Relaxed structures: VF5

Hydrostatic pressure was applied to VF5. The atoms and the lattice relaxed at each pressure.

VF5 (P4/n), relaxed in rVV10 (our DFT code) (doubtful: two programs disagree under rVV10):
{"group": "P4/n", "origin": 2, "cell": {"a": 6.057, "c": 4.466}, "sites": [["F", "2c", 0.25, 0.25, 0.2353], ["F", "8g", 0.0201, 0.67, 0.246], ["V", "2c", 0.25, 0.25, 0.8501]]}

VF5 (P4/n), relaxed in r2SCAN+D3(BJ) (our DFT code) (doubtful: two programs disagree under rVV10):
{"group": "P4/n", "origin": 2, "cell": {"a": 6.037, "c": 4.417}, "sites": [["F", "2c", 0.25, 0.25, 0.2386], ["F", "8g", 0.0164, 0.6699, 0.2433], ["V", "2c", 0.25, 0.25, 0.8545]]}

VF5 (P4/n), relaxed in LDA (GPAW):
{"group": "P4/n", "origin": 2, "cell": {"a": 5.801, "c": 4.193}, "sites": [["F", "2c", 0.25, 0.25, 0.2498], ["F", "8g", 0.0255, 0.6675, 0.2488], ["V", "2c", 0.25, 0.25, 0.8491]]}

VF5 (P4/n), relaxed in vdW-DF2 (SIESTA):
{"group": "P4/n", "origin": 2, "cell": {"a": 6.036, "c": 4.568}, "sites": [["F", "2c", 0.25, 0.25, 0.2229], ["F", "8g", 0.0263, 0.6758, 0.2521], ["V", "2c", 0.25, 0.25, 0.842]]}

VF5 (P4/n), at 1.5 GPa, relaxed in HSE06+D3 (VASP):
{"group": "P4/n", "origin": 2, "cell": {"a": 5.954, "c": 4.439}, "sites": [["F", "2c", 0.25, 0.25, 0.2301], ["F", "8g", 0.0197, 0.672, 0.2482], ["V", "2c", 0.25, 0.25, 0.8495]]}

VF5 (P4/n), at 1.5 GPa, relaxed in rVV10 (our DFT code):
{"group": "P4/n", "origin": 2, "cell": {"a": 5.901, "c": 4.316}, "sites": [["F", "2c", 0.25, 0.25, 0.2443], ["F", "8g", 0.0278, 0.6686, 0.25], ["V", "2c", 0.25, 0.25, 0.8452]]}

VF5 (P4/n), at 1.5 GPa, relaxed in r2SCAN+D3(BJ) (our DFT code):
{"group": "P4/n", "origin": 2, "cell": {"a": 5.871, "c": 4.265}, "sites": [["F", "2c", 0.25, 0.25, 0.2474], ["F", "8g", 0.0247, 0.6687, 0.248], ["V", "2c", 0.25, 0.25, 0.8491]]}

VF5 (P4/n), at 1.5 GPa, relaxed in vdW-DF2 (SIESTA):
{"group": "P4/n", "origin": 2, "cell": {"a": 5.935, "c": 4.429}, "sites": [["F", "2c", 0.25, 0.25, 0.2345], ["F", "8g", 0.0306, 0.6731, 0.2531], ["V", "2c", 0.25, 0.25, 0.8413]]}

VF5 (P4/n), at 3 GPa, relaxed in HSE06+D3 (VASP):
{"group": "P4/n", "origin": 2, "cell": {"a": 5.844, "c": 4.32}, "sites": [["F", "2c", 0.25, 0.25, 0.2394], ["F", "8g", 0.025, 0.6707, 0.2497], ["V", "2c", 0.25, 0.25, 0.848]]}

VF5 (P4/n), at 3 GPa, relaxed in rVV10 (our DFT code):
{"group": "P4/n", "origin": 2, "cell": {"a": 5.814, "c": 4.222}, "sites": [["F", "2c", 0.25, 0.25, 0.2507], ["F", "8g", 0.0321, 0.6669, 0.2513], ["V", "2c", 0.25, 0.25, 0.8423]]}

VF5 (P4/n), at 3 GPa, relaxed in r2SCAN+D3(BJ) (our DFT code):
{"group": "P4/n", "origin": 2, "cell": {"a": 5.779, "c": 4.171}, "sites": [["F", "2c", 0.25, 0.25, 0.2537], ["F", "8g", 0.0293, 0.6671, 0.2498], ["V", "2c", 0.25, 0.25, 0.8459]]}

VF5 (P4/n), at 3 GPa, relaxed in vdW-DF2 (SIESTA):
{"group": "P4/n", "origin": 2, "cell": {"a": 5.861, "c": 4.334}, "sites": [["F", "2c", 0.25, 0.25, 0.2429], ["F", "8g", 0.0337, 0.67, 0.2528], ["V", "2c", 0.25, 0.25, 0.8409]]}

VF5 (P4/n), at 6 GPa, relaxed in HSE06+D3 (VASP) (doubtful: two programs disagree under rVV10):
{"group": "P4/n", "origin": 2, "cell": {"a": 5.709, "c": 4.156}, "sites": [["F", "2c", 0.25, 0.25, 0.2527], ["F", "8g", 0.0316, 0.6676, 0.2509], ["V", "2c", 0.25, 0.25, 0.8451]]}

VF5 (P4/n), at 6 GPa, relaxed in rVV10 (our DFT code) (doubtful: two programs disagree under rVV10):
{"group": "P4/n", "origin": 2, "cell": {"a": 5.701, "c": 4.096}, "sites": [["F", "2c", 0.25, 0.25, 0.2595], ["F", "8g", 0.0378, 0.6639, 0.2524], ["V", "2c", 0.25, 0.25, 0.8375]]}

VF5 (P4/n), at 6 GPa, relaxed in r2SCAN+D3(BJ) (our DFT code) (doubtful: two programs disagree under rVV10):
{"group": "P4/n", "origin": 2, "cell": {"a": 5.662, "c": 4.048}, "sites": [["F", "2c", 0.25, 0.25, 0.2622], ["F", "8g", 0.0353, 0.6642, 0.2513], ["V", "2c", 0.25, 0.25, 0.841]]}

VF5 (P4/n), at 6 GPa, relaxed in LDA (GPAW):
{"group": "P4/n", "origin": 2, "cell": {"a": 5.539, "c": 3.947}, "sites": [["F", "2c", 0.25, 0.25, 0.2665], ["F", "8g", 0.0393, 0.6626, 0.2527], ["V", "2c", 0.25, 0.25, 0.8389]]}

VF5 (P4/n), at 6 GPa, relaxed in vdW-DF2 (SIESTA):
{"group": "P4/n", "origin": 2, "cell": {"a": 5.748, "c": 4.206}, "sites": [["F", "2c", 0.25, 0.25, 0.2522], ["F", "8g", 0.0386, 0.6651, 0.2535], ["V", "2c", 0.25, 0.25, 0.8377]]}
